Relaxed structures: TiNbSi4

Films of TiNbSi4 with (110) faces were cut to different thicknesses. Each has the bulk's composition, and bare surfaces. Indices refer to the conventional cell of the ordered crystal (F222). The in-plane lattice was held at the bulk's, and all atoms relaxed.

TiNbSi4 (F222), relaxed in PBEsol (VASP):
{"group": "F222", "cell": {"a": 4.782, "b": 8.254, "c": 8.571}, "sites": [["Nb", "4d", 0.25, 0.25, 0.75], ["Si", "8f", 0, 0.156, 0], ["Si", "8i", 0.25, 0.0881, 0.25], ["Ti", "4b", 0, 0, 0.5]]}

The (110) surface of TiNbSi4 (F222), 4.1 Å film, relaxed in PBEsol (VASP):
12
Lattice="8.5711 0 0 0 4.7695 0 0 0 16.4091" pbc="T T F"
Si 0.588 0.587 7.074
Si 5.842 0.587 7.065
Si 1.601 2.971 7.095
Si 4.829 2.971 7.105
Ti 7.498 2.972 7.334
Nb 3.213 0.587 7.382
Nb 7.499 0.587 9.027
Ti 3.212 2.971 9.075
Si 1.557 0.587 9.344
Si 4.873 0.587 9.335
Si 0.543 2.972 9.304
Si 5.886 2.972 9.314

The (110) surface of TiNbSi4 (F222), 6.2 Å film, relaxed in PBEsol (VASP):
18
Lattice="8.5711 0 0 0 4.7695 0 0 0 18.4779" pbc="T T F"
Si 4.497 2.371 6.529
Si 6.171 4.507 6.456
Nb 2.267 1.27 7.324
Ti 8.466 3.717 7.351
Si 6.428 2.329 7.915
Si 4.294 4.713 7.907
Si 0.006 1.332 8.442
Si 2.149 3.633 8.49
Ti 4.231 2.372 9.239
Nb 6.494 4.757 9.239
Si 2.149 1.111 9.988
Si 0.006 3.412 10.036
Si 4.294 0.031 10.571
Si 6.428 2.415 10.563
Ti 8.466 1.027 11.127
Nb 2.267 3.474 11.154
Si 4.497 2.373 11.949
Si 6.171 0.237 12.022

The (110) surface of TiNbSi4 (F222), 8.3 Å film, relaxed in PBEsol (VASP):
24
Lattice="8.5711 0 0 0 4.7695 0 0 0 20.5467" pbc="T T F"
Si 6.269 4.459 6.553
Si 4.332 2.575 6.653
Nb 2.213 1.239 7.184
Ti 8.559 3.583 7.2
Si 4.298 0.042 7.927
Si 6.416 2.334 7.931
Si 8.554 1.217 8.382
Si 2.172 3.601 8.396
Ti 4.286 2.422 9.326
Nb 6.447 4.76 9.301
Si 2.145 1.136 9.821
Si 0.021 3.434 9.812
Si 4.307 0.111 10.735
Si 6.43 2.409 10.726
Ti 0.001 1.123 11.22
Nb 2.161 3.555 11.246
Si 4.269 2.329 12.165
Si 6.457 4.714 12.15
Si 2.131 1.211 12.616
Si 0.013 3.504 12.619
Ti 4.274 4.732 13.347
Nb 6.498 2.306 13.362
Si 0.046 0.97 13.893
Si 1.983 3.856 13.994
